Crystal record: Cs2PbCrCl6 (Fm-3m)

The starting structure is a calculated one from the Open Quantum Materials Database.

Structure relaxed by PBEsol in the program VASP. Relaxed separately: r2SCAN (VASP).

Computing times, on virtual CPUs of a shared Intel Xeon server
Method | k-points | One run
PBEsol (VASP) | 6×6×6 | 2.4 min on 4 CPUs
r2SCAN (VASP) | 6×6×6 | 2.7 min on 8 CPUs
rMS-RPBEl (VASP) | 6×6×6 | 6.2 min on 2 CPUs
HSE06 (VASP) | 3×3×3 | 5.8 min on 16 CPUs
One run is the wall time to compute the 10-atom cell from scratch, at fixed geometry with those k-points, plus any analysis of its bands, orbitals and charges, which differs between methods.

The density of states is a broadened average over interpolated bands, and can be 20% or more from the value at the Fermi level itself. The spins were started parallel.

The crystal is cubic (Fm-3m). Its primitive cell in extended XYZ format, in Å:
10
Lattice="-3.7202 3.7202 5.2612 3.7202 -3.7202 5.2612 3.7202 3.7202 -5.2612" pbc="T T T"
Cl 0 0 2.826
Cl 0 0 7.696
Cl 1.998 1.998 0
Cl 1.722 1.722 5.261
Cl 1.722 -1.722 5.261
Cl -1.722 1.722 5.261
Cr 0 0 5.261
Cs 0 3.72 2.631
Cs 3.72 0 2.631
Pb 0 0 0

Formation energy (eV/atom): PBEsol gives −1.485, r2SCAN gives −1.768
Spin moment per atom (μB): PBEsol gives 0.40, r2SCAN gives 0.40
Volume per atom (Å³): PBEsol gives 29.13, r2SCAN gives 30.32
Density of states within 0.4 eV of E_F (states/eV per atom): PBEsol gives 0.20, r2SCAN gives 0.22

It has no band gap in PBEsol, and the states at the Fermi level are mainly Cr d.

At 0 K, PBEsol finds no imaginary vibration at the zone centre.